Crystal record: MgZr3Ir2NiZn2 (Amm2)

MgZr3Ir2NiZn2 was modelled from MgZr3Ir2NiAl2 (Amm2) by replacing Al by Ga, then replacing Ga by Zn.

Structure relaxed by r2SCAN in a DFT program. Relaxed separately: the hybrid HSE06 and PBEsol.

Computing times, on virtual CPUs of a shared AMD EPYC server
Method | k-points | One run
r2SCAN | 10×5×5 | 99 s on 1 CPU
PBEsol | 10×5×5 | 62 s on 1 CPU
HSE06 | 10×5×5 | 92 s on 6 CPUs
HSE03+SOC | 10×5×5 | 5.8 min on 16 CPUs
PBEsol+DMFT (w2dynamics) | 10×6×6 | not given
One run is the wall time to compute the 9-atom cell from scratch, at fixed geometry with those k-points, plus any analysis of its bands, orbitals and charges, which differs between methods. DMFT's k-points and times are for primitive cells, which can have fewer atoms, and one run covers its bands and all the iterations of its loop.

r2SCAN: This metal's shear constants change too much with the k-mesh or smearing to give. The properties listed below are for a state with no moment on Ni. HSE06 tends to make a metal's bands too wide and its moments too large, so a GGA is often nearer to measurement. The density of states is a broadened average over interpolated bands, and can be 20% or more from the value at the Fermi level itself.

The crystal is orthorhombic (Amm2). Its primitive cell in fractional coordinates:
a, b, c = 3.451, 7.194, 7.194 Å; α, β, γ = 120.96°, 90°, 90°
Mg 0 0.9947 0.9947
Zn 0 0.7635 0.5096
Zn 0 0.5096 0.7635
Ni 0.5 0.7352 0.7352
Zr 0.5 0.3656 0.3656
Zr 0.5 0.1667 0.7415
Zr 0.5 0.7415 0.1667
Ir 0 0.4168 0.087
Ir 0 0.087 0.4168

At 0 K, PBEsol finds no imaginary vibration at the zone centre, though the machine-learned potential SevenNet-0 finds it unstable, with imaginary vibration in a supercell of 36 atoms (down to 43i cm⁻¹).

Formation energy (eV/atom): r2SCAN gives −0.619, HSE06 gives −0.638, PBEsol gives −0.562
Volume per atom (Å³): r2SCAN gives 17.02, HSE06 gives 17.05, PBEsol gives 16.68
Bulk modulus (GPa): r2SCAN gives 142, PBEsol gives 145
Density of states at E_F (states/eV per atom): r2SCAN gives 0.67, HSE06 gives 0.54, PBEsol gives 0.68

It has no band gap in r2SCAN. It has none in HSE06 or HSE03+SOC either. Dynamical mean-field theory (PBEsol+DMFT in w2dynamics; U = 8.5 eV and J = 0.93 eV on Ni d) describes the paramagnet at 600 K. Such results depend on U and J. The paramagnet is a Fermi liquid. It has a mass enhancement of 1.0 and no large unscreened d moment.